Crystal record: Li2CaGeS3O (Cm)

This crystal was built from Li2CaGeO4 (I-42m) by replacing 75% of the O by S in an ordered pattern.

How was it computed?
PBEsol: plane-wave DFT (VASP), gave the structure
HSE06@PBE: hybrid DFT (GPAW), at the PBEsol geometry
MACE-MPA-0: machine-learned potential, relaxed for itself

Computing times, on virtual CPUs of a shared server
Method | k-points | One run
PBEsol (VASP) | 7×7×7 | not given
HSE06@PBE (GPAW) | 4×4×4 | 4.9 min on 4 CPUs
MACE-MPA-0 | n/a | under 1 s on 1 CPU
One run is the wall time to compute the 8-atom cell from scratch, at fixed geometry with those k-points, plus any analysis of its bands, orbitals and charges, which differs between methods.

The formation energy's elemental references include the S8 molecule.

Where are the atoms?
Monoclinic, Cm (No. 8), with a = 7.771 Å, b = 8.626 Å, c = 5.472 Å, β = 130.4°
Li 4b (0.017, 0.214, 0.480)
S 4b (0.150, 0.212, 0.010), 2a (0.641, 0, 0.617)
O 2a (0.081, 0, 0.429)
Ca 2a (0.436, 0, 0.930)
Ge 2a (0.007, 0, 0.045)

Li has 1 O at 1.98 and 2 S at 2.36 to 2.38 Å; Ge has 1 O at 1.78 and 3 S at 2.21 to 2.22 Å.

What does the calculation predict?
Property | Method and value
Band gap (eV) | PBEsol gives 2.69, HSE06@PBE gives 3.92
Formation energy (eV/atom) | PBEsol gives −1.489, MACE-MPA-0 gives −1.467
Volume per atom (Å³) | PBEsol gives 17.47, MACE-MPA-0 gives 18.23
Bulk modulus (GPa) | MACE-MPA-0 gives 47
Harmonic-mean electron mass (m_e) | PBEsol gives 0.655
Harmonic-mean hole mass (m_e) | PBEsol gives 1.38

In PBEsol the gap is direct; the valence edge is mainly S p; the conduction edge is mainly Ge s, S p and Ca d.

What is known of its stability?
At 0 K, MACE-MPA-0 finds no imaginary vibration in a supercell of 64 atoms.